Relaxed structures: TaCr2

In TaCr2, a fraction x of the Ta atoms was replaced by Nb. Every composition used one cell of 12 atoms with 4 of these sites, and the atoms and the lattice relaxed.

Ta3NbCr8 (P3m1), relaxed in r2SCAN:
{"group": "P3m1", "cell": {"a": 4.872, "c": 7.999}, "sites": [["Cr", "1a", 0, 0, 0.0004], ["Cr", "1a", 0, 0, 0.4998], ["Cr", "3d", 0.1697, 0.3393, 0.7504], ["Cr", "3d", 0.3397, 0.1699, 0.2496], ["Nb", "1b", "1/3", "2/3", 0.4404], ["Ta", "1b", "1/3", "2/3", 0.0593], ["Ta", "1c", "2/3", "1/3", 0.56], ["Ta", "1c", "2/3", "1/3", 0.9401]]}

TaNbCr4 (P63mc), relaxed in PBEsol:
{"group": "P6_3mc", "cell": {"a": 4.842, "c": 7.978}, "sites": [["Cr", "2a", 0, 0, 0.0002], ["Cr", "6c", 0.1698, 0.3396, 0.7501], ["Nb", "2b", "1/3", "2/3", 0.4402], ["Ta", "2b", "1/3", "2/3", 0.0594]]}

TaNbCr4 (P63mc), relaxed in r2SCAN:
{"group": "P6_3mc", "cell": {"a": 4.875, "c": 8.008}, "sites": [["Cr", "2a", 0, 0, 0.0002], ["Cr", "6c", 0.1697, 0.3394, 0.75], ["Nb", "2b", "1/3", "2/3", 0.4403], ["Ta", "2b", "1/3", "2/3", 0.0594]]}

TaNb3Cr8 (P3m1), relaxed in r2SCAN:
{"group": "P3m1", "cell": {"a": 4.878, "c": 8.016}, "sites": [["Cr", "1a", 0, 0, 0.5004], ["Cr", "1a", 0, 0, 0.9997], ["Cr", "3d", 0.1697, 0.3395, 0.7505], ["Cr", "3d", 0.3391, 0.1695, 0.2495], ["Nb", "1b", "1/3", "2/3", 0.4403], ["Nb", "1c", "2/3", "1/3", 0.559], ["Nb", "1c", "2/3", "1/3", 0.9409], ["Ta", "1b", "1/3", "2/3", 0.0595]]}

NbCr2 (P63/mmc), relaxed in PBEsol:
{"group": "P6_3/mmc", "cell": {"a": 4.844, "c": 7.994}, "sites": [["Cr", "2a", 0, 0, 0], ["Cr", "6h", 0.1697, 0.3394, 0.75], ["Nb", "4f", "1/3", "2/3", 0.0591]]}
